Tetragonal Ta2NbTiRu4 from first principles

This crystal was derived from Ta2NbWRu4 (P4mm; itself made from NbRu by substitution) by replacing W by Ti.

The geometry is from r2SCAN (VASP, 450 eV cutoff) under symmetry constraints. Single-point runs followed with all-electron WC (Elk). Values from PBEsol (GPAW) and the machine-learned potential MACE-MPA-0 follow a separate relaxation.

Computing times, on virtual CPUs of a shared Intel Xeon server
Method | k-points | One run
r2SCAN (VASP) | 13×13×3 | not given
r2SCAN (GPAW) | 13×13×3 | 3.7 min on 8 CPUs
PBEsol (GPAW) | 13×13×3 | 1.8 min on 6 CPUs
WC (Elk) | 13×13×3 | not given
MS2 (VASP) | 13×13×3 | not given
MACE-MPA-0 | n/a | under 1 s on 1 CPU
One run is the wall time to compute the 8-atom cell from scratch, at fixed geometry with those k-points, plus any analysis of its bands, orbitals and charges, which differs between methods.

The density of states is a broadened average over interpolated bands, and can be 20% or more from the value at the Fermi level itself. A review of the runs doubts the density of states, as the average over energy may be far from the value at the Fermi level itself, and can even change the other way.

The crystal is tetragonal (P4mm). Its primitive cell in extended XYZ format, in Å:
8
Lattice="3.0698 0 0 0 3.0698 0 0 0 13.1592" pbc="T T T"
Nb 0 0 9.789
Ru 1.535 1.535 1.68
Ru 1.535 1.535 4.964
Ru 1.535 1.535 8.012
Ru 1.535 1.535 11.658
Ta 0 0 0.016
Ta 0 0 3.367
Ti 0 0 6.571

Formation energy (eV/atom): r2SCAN gives −0.454, PBEsol gives −0.375, MACE-MPA-0 gives −0.409
Volume per atom (Å³): r2SCAN gives 15.50, PBEsol gives 15.17, MACE-MPA-0 gives 15.67
Bulk modulus (GPa): MACE-MPA-0 gives 212
Density of states at E_F (states/eV per atom): r2SCAN gives 0.80, PBEsol gives 0.89, WC gives 0.87

It has no band gap in r2SCAN, and the states at the Fermi level are mainly Ru d and Ta d.

At 0 K, MACE-MPA-0 finds it unstable, with imaginary vibration in a supercell of 32 atoms (down to 46i cm⁻¹).